Relaxed structures: NaBiZr2O6

One point defect at a time was put into NaBiZr2O6: O vacancy (3-fold site); Zr vacancy; Na interstitial. The perfect cell has 30 atoms. Its lattice was held, and the atoms relaxed.

NaBiZr2O6 (C2/m), relaxed in r2SCAN+D3(BJ)-ATM:
{"group": "C2/m", "cell": {"a": 11.143, "b": 5.749, "c": 5.522, "beta": 113.29}, "sites": [["Bi", "2a", 0, 0, 0], ["Na", "2d", 0, 0.5, 0.5], ["O", "4i", 0.186, 0, 0.9158], ["O", "8j", 0.1221, 0.2496, 0.3584], ["Zr", "4i", 0.2363, 0, 0.6269]]}

A neutral O vacancy (3-fold site) in NaBiZr2O6 (C2/m), 30-atom cell, relaxed in HSE06:
29
Lattice="3.3945 -2.8706 5.2041 -2.2124 5.7412 5.2134 -7.8193 -2.8706 5.2228" pbc="T T T"
O -2.884 1.317 3.549
O -5.932 -2.272 4.242
O -0.111 0.353 4.482
Bi -2.225 -0.064 5.241
O -4.307 0.33 6.002
O 1.323 -2.4 6.099
O -7.122 -1.583 6.812
O -1.6 1.32 6.817
Zr -0.11 2.914 6.948
O -1.724 4.152 7.021
Zr -0.087 -2.929 7.218
O -1.616 -1.534 7.239
Na -3.635 2.613 7.189
Zr -5.556 -0.136 7.364
Na 2.278 -0.302 7.491
O -7.104 1.208 7.696
O 0.661 1.354 8.079
Zr -6.68 -2.958 8.343
O -5.469 3.999 8.321
Na -3.263 -3.108 8.442
O -5.08 -1.729 8.446
Zr -0.84 0.007 8.374
O -5.268 -4.528 8.591
O -4.728 1.181 8.8
Zr -6.56 2.348 9.172
O -1.778 0.445 9.977
Bi 1.144 2.847 10.305
Bi -3.86 0.434 10.663
O -6.89 1.03 10.796

A neutral O vacancy (3-fold site) in NaBiZr2O6 (C2/m), 30-atom cell, relaxed in PBEsol:
29
Lattice="3.3831 -2.8632 5.1438 -2.2099 5.7265 5.1564 -7.8028 -2.8632 5.1689" pbc="T T T"
O -3.177 -1.704 3.145
O -2.858 1.334 3.479
O -5.896 -2.258 4.213
O -0.049 0.358 4.537
Bi -2.201 -0.11 5.188
O -4.312 0.282 5.866
O 1.282 -2.417 5.958
O -7.141 -1.549 6.777
O -1.628 1.32 6.804
Zr -0.13 2.895 6.857
O -1.738 4.153 6.921
Zr -0.089 -2.921 7.145
Na -3.655 2.621 7.055
O -1.645 -1.53 7.158
Na 2.234 -0.244 7.331
Zr -5.553 -0.132 7.258
O -7.076 1.283 7.531
O 0.644 1.367 8.054
Na -3.247 -3.109 8.327
Zr -6.662 -2.934 8.268
Zr -0.871 0.004 8.326
O -5.058 -1.715 8.366
O -5.243 -4.5 8.461
O -4.709 1.169 8.676
Zr -6.514 2.359 9.07
O -1.781 0.38 9.98
Bi 1.131 2.813 10.171
Bi -3.918 0.366 10.588
O -6.858 0.99 10.644

A neutral O vacancy (3-fold site) in NaBiZr2O6 (C2/m), 30-atom cell, relaxed in r2SCAN:
29
Lattice="3.3937 -2.8787 5.1332 -2.2002 5.7574 5.1348 -7.7941 -2.8787 5.1363" pbc="T T T"
O -2.827 1.328 3.479
O -5.896 -2.265 4.177
O -0.033 0.431 4.544
Bi -2.193 -0.086 5.165
O -4.317 0.295 5.803
O 1.297 -2.342 5.923
O -7.128 -1.594 6.734
O -1.652 1.306 6.784
Zr -0.135 2.897 6.833
Na -3.653 2.64 7.028
O -1.746 4.153 6.966
Zr -0.073 -2.934 7.087
O -1.631 -1.554 7.181
Zr -5.541 -0.149 7.208
Na 2.252 -0.273 7.309
O -7.076 1.242 7.514
O 0.662 1.349 7.98
O -5.396 4.022 8.19
Na -3.223 -3.13 8.3
Zr -6.639 -2.964 8.262
O -5.028 -1.741 8.303
Zr -0.838 -0.005 8.314
O -5.209 -4.544 8.441
O -4.686 1.17 8.623
Zr -6.513 2.364 9.017
O -1.706 0.46 9.978
Bi 1.15 2.833 10.148
Bi -3.865 0.404 10.521
O -6.873 1.008 10.597

A neutral O vacancy (3-fold site) in NaBiZr2O6 (C2/m), 30-atom cell, relaxed in r2SCAN+D3(BJ)-ATM:
29
Lattice="3.3846 -2.8743 5.0742 -2.1869 5.7486 5.0708 -7.7584 -2.8743 5.0675" pbc="T T T"
O -2.79 1.329 3.417
O -5.859 -2.252 4.132
O 0.02 0.477 4.571
Bi -2.17 -0.092 5.094
O -4.306 0.268 5.673
O 1.271 -2.312 5.79
O -7.114 -1.595 6.672
O -1.672 1.295 6.735
Zr -0.146 2.878 6.744
Na -3.636 2.65 6.946
O -1.747 4.14 6.917
Zr -0.068 -2.934 6.976
O -1.63 -1.565 7.106
Zr -5.517 -0.156 7.095
Na 2.229 -0.248 7.169
O -7.041 1.259 7.381
O 0.658 1.343 7.898
O -5.34 4.027 8.094
Na -3.189 -3.133 8.184
Zr -6.595 -2.959 8.194
O -4.985 -1.741 8.193
Zr -0.837 -0.015 8.239
O -5.154 -4.537 8.323
O -4.654 1.165 8.494
Zr -6.47 2.367 8.896
O -1.682 0.46 9.917
Bi 1.155 2.82 10.024
Bi -3.864 0.381 10.402
O -6.842 0.994 10.445

A neutral Zr vacancy in NaBiZr2O6 (C2/m), 30-atom cell, relaxed in HSE06:
29
Lattice="3.3945 -2.8706 5.2041 -2.2124 5.7412 5.2134 -7.8193 -2.8706 5.2228" pbc="T T T"
Na -1.277 1.828 2.498
O -2.847 -1.565 3.885
O -3.15 1.475 3.877
O -0.528 0.267 4.196
Bi -2.338 0.035 5.156
O 1.878 -1.027 5.415
O -4.233 -0.051 6.04
O -1.746 -1.218 6.731
O -1.564 1.356 6.695
O -6.855 -1.646 7.071
Zr -0.066 2.785 7.162
Na -3.188 -2.943 7.285
Zr -5.654 -0.073 7.295
O -1.538 4.092 7.593
Zr -1.104 -0.129 8.309
O -4.692 -4.415 8.386
Zr -6.509 3.001 8.403
O 0.164 1.462 8.611
Na -3.191 2.756 8.589
O -5.259 1.301 8.843
Zr -6.464 -3.105 8.896
O -5.003 -1.415 8.916
O -2.647 0.212 9.474
O -7.9 3.04 9.667
Bi -4.384 -5.45 10.339
Bi -4.444 -0.114 10.471
O -6.398 -0.204 11.065
O -3.545 -1.417 11.97
O -3.902 1.162 11.975

A neutral Zr vacancy in NaBiZr2O6 (C2/m), 30-atom cell, relaxed in PBEsol:
29
Lattice="3.3831 -2.8632 5.1438 -2.2099 5.7265 5.1564 -7.8028 -2.8632 5.1689" pbc="T T T"
Na -1.234 1.963 2.502
O -2.821 -1.594 3.804
O -3.11 1.5 3.81
O -0.501 0.283 4.136
Bi -2.328 0.024 5.08
O 1.855 -1.024 5.376
O -4.279 -0.07 5.881
O -1.759 -1.227 6.683
O -1.59 1.373 6.656
O -6.862 -1.642 7.011
Zr -0.067 2.795 7.059
Zr -5.639 -0.087 7.202
Na -3.212 -2.901 7.272
O -1.543 4.127 7.424
Zr -1.096 -0.108 8.231
O -4.686 -4.415 8.288
Zr -6.52 2.962 8.349
Na -3.181 2.738 8.386
O 0.188 1.475 8.526
O -5.215 1.288 8.735
Zr -6.429 -3.091 8.787
O -4.936 -1.447 8.762
O -2.6 0.254 9.433
O -7.887 2.947 9.656
Bi -4.408 -5.487 10.277
Bi -4.441 -0.111 10.362
O -6.438 -0.254 10.863
O -3.577 -1.436 11.887
O -3.95 1.162 11.916

A neutral Zr vacancy in NaBiZr2O6 (C2/m), 30-atom cell, relaxed in r2SCAN:
29
Lattice="3.3937 -2.8787 5.1332 -2.2002 5.7574 5.1348 -7.7941 -2.8787 5.1363" pbc="T T T"
Na -1.21 2.057 2.526
O -2.815 -1.598 3.783
O -3.102 1.485 3.771
O -0.497 0.313 4.135
Bi -2.326 0.027 5.043
O 1.88 -0.998 5.391
O -4.275 -0.059 5.83
O -1.764 -1.232 6.631
O -1.609 1.384 6.622
O -6.855 -1.643 6.969
Zr -0.053 2.795 7.029
Na -3.201 -2.922 7.243
Zr -5.63 -0.082 7.158
O -1.525 4.13 7.448
Zr -1.075 -0.126 8.183
O -4.661 -4.462 8.269
Na -3.178 2.73 8.336
Zr -6.511 2.981 8.319
O 0.251 1.43 8.442
O -4.899 -1.449 8.721
O -5.187 1.299 8.693
Zr -6.413 -3.105 8.767
O -2.573 0.246 9.407
O -7.873 2.95 9.639
Bi -4.398 -5.505 10.26
Bi -4.417 -0.112 10.312
O -6.415 -0.249 10.785
O -3.573 -1.444 11.836
O -3.946 1.158 11.868

A neutral Zr vacancy in NaBiZr2O6 (C2/m), 30-atom cell, relaxed in r2SCAN+D3(BJ)-ATM:
29
Lattice="3.3846 -2.8743 5.0742 -2.1869 5.7486 5.0708 -7.7584 -2.8743 5.0675" pbc="T T T"
Na -1.176 2.184 2.524
O -2.795 -1.605 3.714
O -3.06 1.489 3.692
O -0.483 0.322 4.089
Bi -2.318 0.026 4.958
O 1.868 -0.987 5.356
O -4.291 -0.051 5.68
O -1.78 -1.23 6.548
O -1.624 1.394 6.548
O -6.832 -1.631 6.885
Zr -0.045 2.793 6.925
Zr -5.597 -0.086 7.053
Na -3.183 -2.913 7.197
O -1.512 4.141 7.332
Zr -1.056 -0.124 8.079
O -4.634 -4.472 8.172
Na -3.161 2.735 8.185
Zr -6.49 2.957 8.242
O 0.295 1.411 8.313
O -4.828 -1.459 8.588
O -5.127 1.295 8.577
Zr -6.369 -3.095 8.662
O -2.522 0.245 9.342
O -7.839 2.88 9.576
Bi -4.398 -5.52 10.176
Bi -4.385 -0.114 10.185
O -6.394 -0.272 10.592
O -3.58 -1.458 11.715
O -3.949 1.146 11.752

A neutral Na interstitial in NaBiZr2O6 (C2/m), 30-atom cell, spin-polarized, relaxed in HSE06:
31
Lattice="3.3945 -2.8706 5.2041 -2.2124 5.7412 5.2134 -7.8193 -2.8706 5.2228" pbc="T T T"
Na -1.112 2.829 2.783
O -2.752 -1.547 3.321
O -2.917 1.4 3.435
O -5.573 -2.587 4.835
O 0.007 -0.091 4.856
Bi -2.251 -0.029 5.292
O 0.991 -2.946 5.774
O -4.396 0.119 6.085
Na -3.687 3.47 6.279
O -1.707 1.403 6.929
O -1.677 -1.498 7.037
Zr -0.113 2.833 7.129
Zr -0.123 -2.923 7.278
O -7.17 -1.505 7.387
O -7.164 1.373 7.378
O -1.714 4.154 7.401
Zr -5.644 -0.039 7.484
Na -3.383 -2.909 7.732
Zr -1.006 -0.009 8.34
O -4.96 -4.378 8.428
O 0.483 1.378 8.391
Zr -6.583 -2.996 8.637
Zr -6.553 2.86 8.629
O -4.984 -1.517 8.788
O -4.996 1.367 8.922
Na -2.883 2.668 9.11
O -2.14 0.212 9.834
Bi -4.346 -5.257 10.477
Bi -4.493 -0.126 10.561
O -6.667 0.059 10.906
O -3.835 1.358 12.407

A neutral Na interstitial in NaBiZr2O6 (C2/m), 30-atom cell, spin-polarized, relaxed in PBEsol:
31
Lattice="3.3831 -2.8632 5.1438 -2.2099 5.7265 5.1564 -7.8028 -2.8632 5.1689" pbc="T T T"
Na -1.11 2.852 2.756
O -2.731 -1.514 3.329
O -2.887 1.42 3.389
O -5.554 -2.616 4.829
O 0.016 -0.138 4.847
Bi -2.258 -0.021 5.207
O 1.022 -2.985 5.685
O -4.432 0.139 5.92
Na -3.703 3.329 6.254
O -1.756 1.443 6.903
O -1.677 -1.499 6.964
Zr -0.131 2.844 7.024
Zr -0.112 -2.905 7.193
O -7.177 -1.482 7.328
O -7.168 1.389 7.271
O -1.721 4.197 7.281
Zr -5.638 -0.029 7.369
Na -3.35 -2.911 7.691
O -4.944 -4.37 8.331
Zr -1.019 0.007 8.251
O 0.474 1.397 8.311
Zr -6.547 -2.973 8.564
Zr -6.536 2.851 8.558
O -4.939 -1.507 8.656
O -4.963 1.393 8.767
Na -2.865 2.691 9.028
O -2.154 0.179 9.769
Bi -4.394 -5.312 10.388
Bi -4.462 -0.133 10.452
O -6.694 0.038 10.718
O -3.816 1.363 12.275

A neutral Na interstitial in NaBiZr2O6 (C2/m), 30-atom cell, spin-polarized, relaxed in r2SCAN:
31
Lattice="3.3937 -2.8787 5.1332 -2.2002 5.7574 5.1348 -7.7941 -2.8787 5.1363" pbc="T T T"
Na -1.088 2.852 2.803
O -2.707 -1.548 3.257
O -2.877 1.415 3.363
O -5.517 -2.589 4.84
O 0.059 -0.074 4.893
Bi -2.244 -0.023 5.191
O 0.998 -2.978 5.621
O -4.419 0.15 5.885
Na -3.69 3.408 6.23
O -1.68 -1.51 6.941
O -1.76 1.434 6.864
Zr -0.124 2.854 6.988
Zr -0.109 -2.928 7.148
O -7.169 -1.508 7.31
Zr -5.627 -0.04 7.333
O -7.155 1.381 7.268
O -1.725 4.188 7.315
Na -3.347 -2.926 7.633
Zr -0.996 -0.004 8.223
O 0.5 1.389 8.248
O -4.912 -4.399 8.273
Zr -6.533 -3.001 8.546
Zr -6.511 2.863 8.525
O -4.916 -1.521 8.621
O -4.924 1.384 8.74
Na -2.862 2.656 8.943
O -2.132 0.183 9.741
Bi -4.346 -5.301 10.337
Bi -4.463 -0.13 10.404
O -6.708 0.082 10.617
O -3.813 1.364 12.237

A neutral Na interstitial in NaBiZr2O6 (C2/m), 30-atom cell, spin-polarized, relaxed in r2SCAN+D3(BJ)-ATM:
31
Lattice="3.3846 -2.8743 5.0742 -2.1869 5.7486 5.0708 -7.7584 -2.8743 5.0675" pbc="T T T"
Na -1.049 2.861 2.875
O -2.674 -1.548 3.209
O -2.844 1.42 3.317
O -5.47 -2.58 4.823
O 0.08 -0.076 4.877
Bi -2.231 -0.026 5.118
O 1 -2.984 5.515
O -4.422 0.175 5.751
Na -3.68 3.356 6.177
O -1.774 1.441 6.796
O -1.67 -1.51 6.864
Zr -0.128 2.853 6.875
Zr -0.094 -2.92 7.05
O -7.149 -1.507 7.228
Zr -5.606 -0.041 7.214
O -7.128 1.383 7.176
O -1.722 4.187 7.224
Na -3.307 -2.92 7.569
O -4.872 -4.394 8.14
Zr -0.982 -0.001 8.13
O 0.512 1.391 8.141
Zr -6.469 2.856 8.432
Zr -6.488 -2.998 8.451
O -4.87 -1.516 8.497
O -4.874 1.387 8.607
Na -2.842 2.649 8.824
O -2.135 0.164 9.645
Bi -4.328 -5.308 10.209
Bi -4.444 -0.127 10.27
O -6.739 0.087 10.39
O -3.784 1.368 12.096
